Computed properties of HfWMo2Te8 (C2)

HfWMo2Te8 was modelled from WMoTe4 (Cmm2) by replacing 50% of the W by Hf in an ordered pattern.

r2SCAN+rVV10: meta-GGA DFT (our DFT code), gave the structure
rVV10: plane-wave DFT (our DFT code), relaxed for itself
SCAN+rVV10: meta-GGA DFT (VASP), relaxed for itself
LDA: plane-wave DFT (VASP), relaxed for itself

Computing times, on virtual CPUs of a shared AMD EPYC server
Method | k-points | One run
r2SCAN+rVV10 (our DFT code) | 5×5×4 | 2.7 min on 2 CPUs
r2SCAN+rVV10 (VASP) | 5×5×4 | not given
rVV10 (our DFT code) | 5×5×4 | 2.7 min on 1 CPU
LDA (VASP) | 5×5×4 | not given
SCAN (VASP) | 5×5×4 | not given
SCAN+rVV10 (VASP) | 5×5×4 | not given
HSE12s (our DFT code) | 3×3×3 | 2.6 min on 2 CPUs
HSE06 (our DFT code) | 3×3×3 | 2.7 min on 2 CPUs
One run is the wall time to compute the 12-atom cell from scratch, at fixed geometry with those k-points, plus any analysis of its bands, orbitals and charges, which differs between methods.

SCAN+rVV10 is the meta-GGA SCAN with nonlocal correlation for dispersion forces. The density of states is a broadened average over interpolated bands, and can be 20% or more from the value at the Fermi level itself.

The crystal is monoclinic, C2 (No. 5), with a = 7.253 Å, b = 12.479 Å, c = 7.326 Å, β = 104.5°. Its sites are Mo 4c (0.270, 0.7559, 0.001); Te 4c (0.058, 0.6651, 0.230), 4c (0.068, 0.1708, 0.265), 4c (0.312, 0.4148, 0.263), 4c (0.180, 0.4151, 0.737); Hf 2a (0, 0.0018, 0); W 2a (0, 0.4839, 0).

Property | Method and value
Formation energy (eV/atom) | r2SCAN+rVV10 gives −0.306, rVV10 gives −0.179, SCAN+rVV10 gives −0.246, LDA gives −0.287
Volume per atom (Å³) | r2SCAN+rVV10 gives 26.75, rVV10 gives 27.62, SCAN+rVV10 gives 26.47, LDA gives 24.90
Density of states within 0.4 eV of E_F (states/eV per atom) | r2SCAN+rVV10 gives 0.52, rVV10 gives 0.57, SCAN+rVV10 gives 0.51, LDA gives 0.51

It has no band gap in r2SCAN+rVV10, and the states at the Fermi level are mainly Mo d and Te p. Local-orbital vdW-DF in the program SIESTA disagrees on the volume per atom, giving 29.98 Å³.

At 0 K, r2SCAN+rVV10 finds no imaginary vibration at the zone centre, though rVV10 finds almost no stiffness against one strain.